Relaxed structures: LiO

In LiO, one Li atom in 16 (site 2 of 2) was replaced by Zr or Hf. All runs used one cell of 32 atoms, in which the atoms and the lattice relaxed.

Zr substituting for Li (site 2 of 2) in LiO (P63/mmc), 1 in 16, spin-polarized, relaxed in HSE06 (VASP):
{"group": "P-6m2", "cell": {"a": 6.197, "c": 8.257}, "sites": [["Li", "1f", "2/3", "1/3", 0.5], ["Li", "2h", "1/3", "2/3", 0.2589], ["Li", "3j", 0.01, 0.505, 0], ["Li", "3k", 0.1674, 0.3348, 0.5], ["Li", "6n", 0.345, 0.1725, 0.2722], ["O", "2g", 0, 0, 0.4092], ["O", "2i", "2/3", "1/3", 0.0918], ["O", "6n", 0.1625, 0.325, 0.1351], ["O", "6n", 0.5024, 0.0048, 0.409], ["Zr", "1a", 0, 0, 0]]}

Zr substituting for Li (site 2 of 2) in LiO (P63/mmc), 1 in 16, spin-polarized, relaxed in PBEsol (VASP):
{"group": "P-6m2", "cell": {"a": 6.093, "c": 8.644}, "sites": [["Li", "1f", "2/3", "1/3", 0.5], ["Li", "2h", "1/3", "2/3", 0.2525], ["Li", "3j", 0.0443, 0.5221, 0], ["Li", "3k", 0.1702, 0.3403, 0.5], ["Li", "6n", 0.3169, 0.1585, 0.2706], ["O", "2g", 0, 0, 0.4146], ["O", "2i", "2/3", "1/3", 0.0806], ["O", "6n", 0.1598, 0.3196, 0.146], ["O", "6n", 0.5027, 0.0055, 0.4132], ["Zr", "1a", 0, 0, 0]]}

Zr substituting for Li (site 2 of 2) in LiO (P63/mmc), 1 in 16, spin-polarized, relaxed in r2SCAN (VASP):
{"group": "P-6m2", "cell": {"a": 6.168, "c": 8.239}, "sites": [["Li", "1f", "2/3", "1/3", 0.5], ["Li", "2h", "1/3", "2/3", 0.2585], ["Li", "3j", 0.0129, 0.5065, 0], ["Li", "3k", 0.1687, 0.3373, 0.5], ["Li", "6n", 0.3463, 0.1732, 0.27], ["O", "2g", 0, 0, 0.4079], ["O", "2i", "2/3", "1/3", 0.0938], ["O", "6n", 0.1627, 0.3255, 0.1386], ["O", "6n", 0.5023, 0.0047, 0.4071], ["Zr", "1a", 0, 0, 0]]}

Hf substituting for Li (site 2 of 2) in LiO (P63/mmc), 1 in 16, spin-polarized, relaxed in HSE06 (VASP):
{"group": "P3m1", "cell": {"a": 6.184, "c": 8.268}, "sites": [["Hf", "1a", 0, 0, 0.251], ["Li", "1b", "1/3", "2/3", 0.508], ["Li", "1b", "1/3", "2/3", 0.9937], ["Li", "1c", "2/3", "1/3", 0.7513], ["Li", "3d", 0.0085, 0.5042, 0.2519], ["Li", "3d", 0.1679, 0.3358, 0.7495], ["Li", "3d", 0.338, 0.169, 0.9754], ["Li", "3d", 0.3473, 0.1736, 0.5223], ["O", "1a", 0, 0, 0.6603], ["O", "1a", 0, 0, 0.8416], ["O", "1c", "2/3", "1/3", 0.1706], ["O", "1c", "2/3", "1/3", 0.3538], ["O", "3d", 0.1609, 0.3218, 0.1162], ["O", "3d", 0.1612, 0.3224, 0.385], ["O", "3d", 0.5023, 0.0045, 0.8426], ["O", "3d", 0.5023, 0.0045, 0.6608]]}

Hf substituting for Li (site 2 of 2) in LiO (P63/mmc), 1 in 16, spin-polarized, relaxed in PBEsol (VASP):
{"group": "P3m1", "cell": {"a": 6.081, "c": 8.693}, "sites": [["Hf", "1a", 0, 0, 0.2485], ["Li", "1b", "1/3", "2/3", 0.4978], ["Li", "1b", "1/3", "2/3", 0.9963], ["Li", "1c", "2/3", "1/3", 0.7488], ["Li", "3d", 0.0446, 0.5223, 0.2496], ["Li", "3d", 0.1697, 0.3394, 0.7452], ["Li", "3d", 0.3062, 0.1531, 0.9725], ["Li", "3d", 0.3245, 0.1622, 0.5155], ["O", "1a", 0, 0, 0.6596], ["O", "1a", 0, 0, 0.8301], ["O", "1c", "2/3", "1/3", 0.2325], ["O", "1c", "2/3", "1/3", 0.3923], ["O", "3d", 0.1584, 0.3168, 0.1028], ["O", "3d", 0.1589, 0.3178, 0.3912], ["O", "3d", 0.5021, 0.0041, 0.837], ["O", "3d", 0.5025, 0.005, 0.6647]]}
